Relaxed structures: MnHfAs2

One point defect at a time was put into MnHfAs2: Mn vacancy; Hf vacancy; C interstitial. The perfect cell has 32 atoms. Its lattice was held, and the atoms relaxed.

MnHfAs2 (P-3m1), spin-polarized, relaxed in r2SCAN:
{"group": "P-3m1", "cell": {"a": 3.758, "c": 12.423}, "sites": [["As", "1a", 0, 0, 0], ["As", "1b", 0, 0, 0.5], ["As", "2d", "1/3", "2/3", 0.7416], ["Hf", "2d", "1/3", "2/3", 0.1264], ["Mn", "2d", "1/3", "2/3", 0.3806]]}

A neutral Mn vacancy in MnHfAs2 (P-3m1), 32-atom cell, spin-polarized, relaxed in r2SCAN:
{"group": "P3m1", "cell": {"a": 7.517, "c": 12.423}, "sites": [["As", "1a", 0, 0, 0.7397], ["As", "1b", "1/3", "2/3", 0.4999], ["As", "1b", "1/3", "2/3", 0.997], ["As", "1c", "2/3", "1/3", 0.2558], ["As", "3d", 0.1661, 0.3323, 0.2591], ["As", "3d", 0.332, 0.166, 0.001], ["As", "3d", 0.3527, 0.1763, 0.5035], ["As", "3d", 0.5006, 0.0012, 0.7407], ["Hf", "1a", 0, 0, 0.1322], ["Hf", "1c", "2/3", "1/3", 0.8739], ["Hf", "3d", 0.0056, 0.5028, 0.1271], ["Hf", "3d", 0.1661, 0.3322, 0.8719], ["Mn", "1c", "2/3", "1/3", 0.6218], ["Mn", "3d", 0.0001, 0.5, 0.3795], ["Mn", "3d", 0.1644, 0.3288, 0.6148]]}

A neutral Mn vacancy in MnHfAs2 (P-3m1), 32-atom cell, spin-polarized, relaxed in PBEsol:
{"group": "P3m1", "cell": {"a": 7.355, "c": 11.934}, "sites": [["As", "1a", 0, 0, 0.7275], ["As", "1b", "1/3", "2/3", 0.5013], ["As", "1b", "1/3", "2/3", 0.9985], ["As", "1c", "2/3", "1/3", 0.2734], ["As", "3d", 0.1651, 0.3302, 0.2739], ["As", "3d", 0.332, 0.166, 0.0014], ["As", "3d", 0.3488, 0.1744, 0.4993], ["As", "3d", 0.5006, 0.0013, 0.727], ["Hf", "1a", 0, 0, 0.1364], ["Hf", "1c", "2/3", "1/3", 0.8696], ["Hf", "3d", 0.0039, 0.502, 0.1326], ["Hf", "3d", 0.1664, 0.3328, 0.8672], ["Mn", "1c", "2/3", "1/3", 0.6179], ["Mn", "3d", 0.0063, 0.5032, 0.385], ["Mn", "3d", 0.1637, 0.3275, 0.6097]]}

A neutral Hf vacancy in MnHfAs2 (P-3m1), 32-atom cell, spin-polarized, relaxed in r2SCAN:
{"group": "P3m1", "cell": {"a": 7.517, "c": 12.423}, "sites": [["As", "1a", 0, 0, 0.7429], ["As", "1b", "1/3", "2/3", 0.0007], ["As", "1b", "1/3", "2/3", 0.4993], ["As", "1c", "2/3", "1/3", 0.2596], ["As", "3d", 0.1671, 0.3342, 0.2593], ["As", "3d", 0.3232, 0.1616, 0.0052], ["As", "3d", 0.3334, 0.1667, 0.4965], ["As", "3d", 0.5004, 0.0008, 0.7427], ["Hf", "1c", "2/3", "1/3", 0.8754], ["Hf", "3d", 0.166, 0.332, 0.8754], ["Hf", "3d", 0.5007, 0.0014, 0.1253], ["Mn", "1a", 0, 0, 0.3694], ["Mn", "1c", "2/3", "1/3", 0.6178], ["Mn", "3d", 0.0092, 0.5046, 0.3778], ["Mn", "3d", 0.1655, 0.3309, 0.619]]}

A neutral Hf vacancy in MnHfAs2 (P-3m1), 32-atom cell, spin-polarized, relaxed in PBEsol:
{"group": "P3m1", "cell": {"a": 7.355, "c": 11.934}, "sites": [["As", "1a", 0, 0, 0.7286], ["As", "1b", "1/3", "2/3", 0.0005], ["As", "1b", "1/3", "2/3", 0.4997], ["As", "1c", "2/3", "1/3", 0.2723], ["As", "3d", 0.1636, 0.3273, 0.269], ["As", "3d", 0.3141, 0.157, 0.0079], ["As", "3d", 0.3382, 0.1691, 0.4972], ["As", "3d", 0.5012, 0.0024, 0.7302], ["Hf", "1c", "2/3", "1/3", 0.8737], ["Hf", "3d", 0.1663, 0.3327, 0.8696], ["Hf", "3d", 0.5017, 0.0035, 0.1289], ["Mn", "1a", 0, 0, 0.3839], ["Mn", "1c", "2/3", "1/3", 0.6157], ["Mn", "3d", 0.0105, 0.5053, 0.3834], ["Mn", "3d", 0.166, 0.332, 0.6119]]}

A neutral C interstitial in MnHfAs2 (P-3m1), 32-atom cell, spin-polarized, relaxed in r2SCAN:
{"group": "P3m1", "cell": {"a": 7.517, "c": 12.423}, "sites": [["As", "1a", 0, 0, 0.2631], ["As", "1b", "1/3", "2/3", 0.6817], ["As", "1c", "2/3", "1/3", 0.0025], ["As", "1c", "2/3", "1/3", 0.4901], ["As", "3d", 0.0016, 0.5008, 0.2641], ["As", "3d", 0.1632, 0.3264, 0.5001], ["As", "3d", 0.1637, 0.3275, 0.0094], ["As", "3d", 0.3352, 0.1676, 0.7467], ["C", "1b", "1/3", "2/3", 0.8338], ["Hf", "1a", 0, 0, 0.8789], ["Hf", "1b", "1/3", "2/3", 0.1324], ["Hf", "3d", 0.0183, 0.5092, 0.8755], ["Hf", "3d", 0.3367, 0.1683, 0.135], ["Mn", "1a", 0, 0, 0.6246], ["Mn", "1b", "1/3", "2/3", 0.3861], ["Mn", "3d", 0.3283, 0.1642, 0.3812], ["Mn", "3d", 0.5132, 0.0264, 0.6131]]}

A neutral C interstitial in MnHfAs2 (P-3m1), 32-atom cell, spin-polarized, relaxed in PBEsol:
{"group": "P3m1", "cell": {"a": 7.355, "c": 11.934}, "sites": [["As", "1a", 0, 0, 0.2779], ["As", "1b", "1/3", "2/3", 0.6666], ["As", "1c", "2/3", "1/3", 0.0021], ["As", "1c", "2/3", "1/3", 0.4795], ["As", "3d", 0.0005, 0.5002, 0.2786], ["As", "3d", 0.1639, 0.3278, 0.0099], ["As", "3d", 0.1696, 0.3392, 0.5034], ["As", "3d", 0.3364, 0.1682, 0.7325], ["C", "1b", "1/3", "2/3", 0.8233], ["Hf", "1a", 0, 0, 0.8738], ["Hf", "1b", "1/3", "2/3", 0.1377], ["Hf", "3d", 0.0149, 0.5074, 0.8713], ["Hf", "3d", 0.3385, 0.1692, 0.1407], ["Mn", "1a", 0, 0, 0.6133], ["Mn", "1b", "1/3", "2/3", 0.3868], ["Mn", "3d", 0.3246, 0.1623, 0.3931], ["Mn", "3d", 0.5212, 0.0424, 0.6063]]}
